Crystal record: MgCoGa3O7 (Cmme)

The starting structure is that of CaAlB3O7 (Cmme), with Al replaced by Co, Ca replaced by Mg, and B replaced by Ga.

VASP relaxed the atoms and the lattice in PBE+U, with PBE PAW potentials (O, Mg, Co, Ga_d), a 520 eV cutoff, Gaussian smearing of 0.05 eV, U = 3.32 eV on Co d and 3×3×5 k-points along the computed cell's own vectors. r2SCAN was run once at that geometry, with no U, from the same starting spins. The spins are collinear and spin–orbit coupling is left out, so no moment has an orbital part. An atom's moment is the part within a sphere round it, so the atoms' moments needn't add up to the cell's. In a test, such moments on V to Ni lay typically 0.2 to 0.4 μB from measured ordered moments. In a test, a search of spin orders like the one below ended with antiparallel spins for three in four known antiferromagnets, and with parallel ones for seven in eight ferromagnets.

Computing times, on virtual CPUs of a shared Intel Xeon server
Method | k-points | Work | Runs | Total CPU time
PBE+U (VASP) | 3×3×5 | 1 cell of 24 atoms, relaxed | 9 | 3.3 h
r2SCAN (VASP) | 3×3×5 | 1 cell of 24 atoms, fixed geometry | 1 | 73 min
A total includes any relaxation, mostly from another method's geometry, and further runs for band edges, spin states, other properties or references, whose cells and meshes can differ.

A machine-learned potential finds that the relaxed structure, once disturbed, distorts and gains about 233 meV per atom or more. The PBE+U formation energy is against the pure elements, each relaxed by the same method but with no U on Co. It includes the fitted corrections of Wang et al. (2021) that the Materials Project uses: −0.687 eV for each O and −1.638 eV for each Co. In a test on known compounds, such values lay typically 0.05 eV per atom from measured enthalpies, and over 0.18 in one case of ten. It doesn't show whether the crystal is stable against other compounds.

The crystal is orthorhombic (Cmme). Its 24-atom cell in JSON:
{"lattice_angstrom": [[4.6742, -6.7662, 0.0], [4.6742, 6.7662, 0.0], [0.0, 0.0, 4.9961]], "species": ["O", "O", "O", "O", "O", "O", "O", "O", "O", "O", "O", "O", "O", "O", "Mg", "Mg", "Co", "Co", "Ga", "Ga", "Ga", "Ga", "Ga", "Ga"], "fractional": [[0.1145, 0.8855, 0.2117], [0.6145, 0.3855, 0.7883], [0.2639, 0.4242, 0.7472], [0.5758, 0.7361, 0.7472], [0.2361, 0.0758, 0.7472], [0.7361, 0.5758, 0.2528], [0.9242, 0.7639, 0.7472], [0.8855, 0.1145, 0.7883], [0.4242, 0.2639, 0.2528], [0.75, 0.25, 0.2334], [0.25, 0.75, 0.7666], [0.7639, 0.9242, 0.2528], [0.0758, 0.2361, 0.2528], [0.3855, 0.6145, 0.2117], [0.0, 0.5, 0.0], [0.5, 0.0, 0.0], [0.5, 0.5, 0.0], [0.0, 0.0, 0.0], [0.8644, 0.1356, 0.4276], [0.3644, 0.6356, 0.5724], [0.25, 0.25, 0.5], [0.6356, 0.3644, 0.4276], [0.1356, 0.8644, 0.5724], [0.75, 0.75, 0.5]]}

Spin moments in μB, in the same order of atoms:
PBE+U: −0.20 0.20 0.07 0.07 −0.07 0.07 −0.07 −0.20 0.07 0.00 0.00 −0.07 −0.07 0.20 0.00 0.00 3.06 −3.06 −0.02 0.02 0.00 0.02 −0.02 0.00
r2SCAN: −0.23 0.23 0.07 0.07 −0.07 0.07 −0.07 −0.23 0.07 0.00 0.00 −0.07 −0.07 0.23 0.00 0.00 3.02 −3.02 −0.01 0.01 0.00 0.01 −0.01 0.00

Net spin moment of the 24-atom cell: PBE+U gives 0.00 μB, r2SCAN gives 0.00 μB
Formation energy: PBE+U gives −1.796 eV/atom
Volume: PBE+U gives 13.17 Å³ per atom

In PBE+U the state given has antiparallel spins that cancel, and a gap at the computed k-points. Its spins started with sizes of 4 μB on Co. The crystal was first relaxed from a start with parallel spins, and one other pattern of signs was then tried at that geometry. That lay 8 meV per atom of Co below the first state, so it was relaxed in its turn and is the one given. The first had parallel spins, with a net moment of 8.00 μB for this cell. So small a difference leaves the true order open. The same was done from low starting moments on Co, which ended 17 meV per atom higher, with up to 2.1 μB on Co. The relaxation kept the symmetry of the atoms and their starting spins. Any distortions of under 0.02 Å were then averaged out.